Relaxed structures: CaIn2SnBi2

Films of CaIn2SnBi2 were cut with (010) or (110) faces. Each has the bulk's composition, and bare surfaces. Indices refer to the conventional cell of the ordered crystal (Pmc21). The in-plane lattice was held at the bulk's, and all atoms relaxed.

CaIn2SnBi2 (Pmc21), relaxed in PBEsol:
{"group": "Pmc2_1", "cell": {"a": 4.603, "b": 10.794, "c": 7.134}, "sites": [["Bi", "2a", 0, 0.3382, 0.2193], ["Bi", "2b", 0.5, 0.1522, 0.7112], ["Ca", "2a", 0, 0.0433, 0.0003], ["In", "2a", 0, 0.3565, 0.7784], ["In", "2b", 0.5, 0.4636, 0.5101], ["Sn", "2b", 0.5, 0.1498, 0.2872]]}

CaIn2SnBi2 (Pmc21), relaxed in r2SCAN:
{"group": "Pmc2_1", "cell": {"a": 4.602, "b": 11.023, "c": 7.28}, "sites": [["Bi", "2a", 0, 0.3367, 0.2153], ["Bi", "2b", 0.5, 0.1507, 0.7035], ["Ca", "2a", 0, 0.0476, 0.9978], ["In", "2a", 0, 0.358, 0.7838], ["In", "2b", 0.5, 0.4557, 0.5161], ["Sn", "2b", 0.5, 0.1509, 0.2901]]}

The (010) surface of CaIn2SnBi2 (Pmc21), 10.7 Å film, relaxed in PBEsol:
12
Lattice="7.1357 0 0 0 4.601 0 0 0 22.8728" pbc="T T F"
Ca 7.043 0 6.8
Sn 2.086 2.3 7.559
Bi 5.031 2.3 7.721
Bi 1.613 0 9.573
In 5.571 0 9.825
In 3.678 2.3 10.898
In 0.11 2.3 11.975
In 2.003 0 13.048
Bi 5.181 0 13.3
Bi 1.463 2.3 15.152
Sn 5.653 2.3 15.314
Ca 3.475 0 16.073

The (010) surface of CaIn2SnBi2 (Pmc21), 10.7 Å film, relaxed in r2SCAN:
12
Lattice="7.2792 0 0 0 4.6024 0 0 0 22.8728" pbc="T T F"
Ca 7.181 0 6.616
Sn 2.159 2.301 7.37
Bi 5.108 2.301 7.452
Bi 1.607 0 9.364
In 5.684 0 9.63
In 3.785 2.301 10.671
In 0.145 2.301 12.202
In 2.045 0 13.243
Bi 5.247 0 13.509
Bi 1.468 2.301 15.421
Sn 5.799 2.301 15.503
Ca 3.541 0 16.256

The (110) surface of CaIn2SnBi2 (Pmc21), 8.6 Å film, relaxed in PBEsol:
24
Lattice="7.1357 0 0 0 11.7364 0 0 0 21.2849" pbc="T T F"
In 0.255 3.969 6.364
Bi 1.533 6.93 7.403
Ca 0.085 9.815 7.422
Sn 5.705 1.244 7.626
Bi 1.617 1.083 7.943
In 4.405 7.436 8.386
In 2.239 4.207 8.666
Bi 5.302 4.19 8.714
Bi 5.195 10.733 9.666
Sn 2.177 10.26 9.788
In 0.108 7.574 9.988
Ca 3.582 1.765 10.6
Ca 0.014 1.975 10.685
In 3.676 7.903 11.296
Sn 5.745 5.217 11.496
Bi 1.627 4.744 11.619
Bi 1.734 11.287 12.571
In 5.807 11.27 12.619
In 0.837 8.041 12.899
Bi 5.185 2.657 13.342
Sn 2.137 2.496 13.659
Ca 3.653 5.662 13.863
Bi 5.101 8.547 13.882
In 3.823 11.507 14.921

The (110) surface of CaIn2SnBi2 (Pmc21), 8.6 Å film, relaxed in r2SCAN:
24
Lattice="7.2792 0 0 0 11.944 0 0 0 21.2849" pbc="T T F"
In 0.276 4.241 6.289
Bi 1.699 7.151 7.363
Sn 5.845 1.274 7.566
Ca 0.073 9.974 7.575
Bi 1.581 1.063 7.953
In 4.512 7.57 8.481
Bi 5.365 4.205 8.616
In 2.27 4.297 8.556
Bi 5.239 11.09 9.702
In 0.141 7.549 9.927
Sn 2.256 10.562 9.884
Ca 3.594 1.902 10.558
Ca 7.233 1.904 10.726
Sn 5.896 5.189 11.401
In 3.781 8.201 11.358
Bi 1.599 4.66 11.583
Bi 1.725 11.546 12.668
In 5.909 11.453 12.729
In 0.873 8.181 12.804
Bi 5.221 2.744 13.332
Sn 2.205 2.532 13.719
Ca 3.713 5.777 13.71
Bi 5.339 8.599 13.922
In 3.915 11.51 14.996
